Relaxed structures: Na5AgO2Te

One point defect at a time was put into Na5AgO2Te: O vacancy; Te vacancy. The perfect cell has 36 atoms. Its lattice was held, and the atoms relaxed.

Na5AgO2Te (P4/mmm), relaxed in PBE (VASP):
{"group": "P4/mmm", "cell": {"a": 4.739, "c": 8.902}, "sites": [["Ag", "1a", 0, 0, 0], ["Na", "1b", 0, 0, 0.5], ["Na", "4i", 0, 0.5, 0.255], ["O", "2g", 0, 0, 0.2284], ["Te", "1d", 0.5, 0.5, 0.5]]}

A neutral O vacancy in Na5AgO2Te (P4/mmm), 36-atom cell, relaxed in PBE (VASP):
{"group": "I4mm", "cell": {"a": 9.478, "c": 17.804}, "sites": [["Ag", "2a", 0, 0, 0.0084], ["Ag", "2a", 0, 0, 0.5022], ["Ag", "4b", 0, 0.5, 0.4988], ["Na", "2a", 0, 0, 0.2592], ["Na", "2a", 0, 0, 0.7507], ["Na", "4b", 0, 0.5, 0.2502], ["Na", "8d", 0, 0.2469, 0.8736], ["Na", "8d", 0, 0.2499, 0.6279], ["Na", "8d", 0, 0.2515, 0.374], ["Na", "8d", 0, 0.258, 0.1226], ["O", "2a", 0, 0, 0.3884], ["O", "2a", 0, 0, 0.6162], ["O", "2a", 0, 0, 0.8838], ["O", "4b", 0, 0.5, 0.1132], ["O", "4b", 0, 0.5, 0.3847], ["Te", "8c", 0.2456, 0.2456, 0.2477]]}

A neutral Te vacancy in Na5AgO2Te (P4/mmm), 36-atom cell, relaxed in PBE (VASP):
{"group": "I4/mmm", "cell": {"a": 9.478, "c": 17.804}, "sites": [["Ag", "8f", 0.25, 0.25, 0.25], ["Na", "8h", 0.2445, 0.2445, 0], ["Na", "16n", 0, 0.249, 0.3757], ["Na", "16n", 0, 0.2506, 0.124], ["O", "16m", 0.2482, 0.2482, 0.3651], ["Te", "2a", 0, 0, 0], ["Te", "4c", 0, 0.5, 0]]}
